Computed properties of Cd2NH (R-3m)

This crystal was derived from Ca2NH (R-3m) by replacing Ca by Cd.

Method
Structure relaxed by r2SCAN in our DFT code. Also run on that structure: RPA@r2SCAN (VASP). Relaxed separately: PBEsol (ABINIT) and the machine-learned potential PET-OMAD-S.

Computing times, on virtual CPUs of a shared AMD EPYC server
Method | k-points | One run
r2SCAN (our DFT code) | 12×12×12 | 38 s on 1 CPU
r2SCAN (GPAW) | 12×12×12 | not given
PBEsol (ABINIT) | 12×12×12 | not given
rSCAN (GPAW) | 12×12×12 | not given
HSE06 (our DFT code) | 11×11×11 | 36 s on 6 CPUs
RPA@r2SCAN (VASP) | n/a | not given
PET-OMAD-S | n/a | under 1 s on 1 CPU
One run is the wall time to compute the 4-atom cell from scratch, at fixed geometry with those k-points, plus any analysis of its bands, orbitals and charges, which differs between methods. The RPA's time for a cell covers about twenty starts of its program, on the primitive cell and several k-meshes, which count as one run.

A machine-learned potential finds that this structure, once disturbed, distorts and gains at least 155 meV per atom. The RPA's numerical error is about 5 meV per atom in a crystal with a clear gap and 15 in one without, or at times three times that, so it doesn't resolve smaller differences. The Fermi velocity is from interpolated bands, which at times puts it 10 to 20% too low. The density of states is a broadened average over interpolated bands, and can be 20% or more from the value at the Fermi level itself.

Structure
The crystal is trigonal (R-3m). Its primitive cell in POSCAR format:
Cd2NH
1.0
1.7127 2.9665 0
-1.7127 2.9665 0
0 -1.9777 5.3639
H N Cd
1 1 2
Direct
0.5 0.5 0.5
0 0 0
0.2576 0.2576 0.7728
0.7424 0.7424 0.2272

Properties
Formation energy (eV/atom): r2SCAN gives 0.529, PBEsol gives 0.545, RPA@r2SCAN gives 0.582, PET-OMAD-S gives 0.534
Volume per atom (Å³): r2SCAN gives 13.63, PBEsol gives 13.09, PET-OMAD-S gives 12.75
Density of states at E_F (states/eV per atom): r2SCAN gives 0.18, PBEsol gives 0.25
Highest phonon at Γ (cm⁻¹): PET-OMAD-S gives 714
Mean Fermi velocity (10⁵ m/s): r2SCAN gives 2.8, PBEsol gives 3.2

It has no band gap in r2SCAN.

Stability
At 0 K, vdW-DF3-opt1 in the program Quantum ESPRESSO finds it unstable, with imaginary vibration at the zone centre (down to 546i cm⁻¹). In r2SCAN it is unstable against its elements.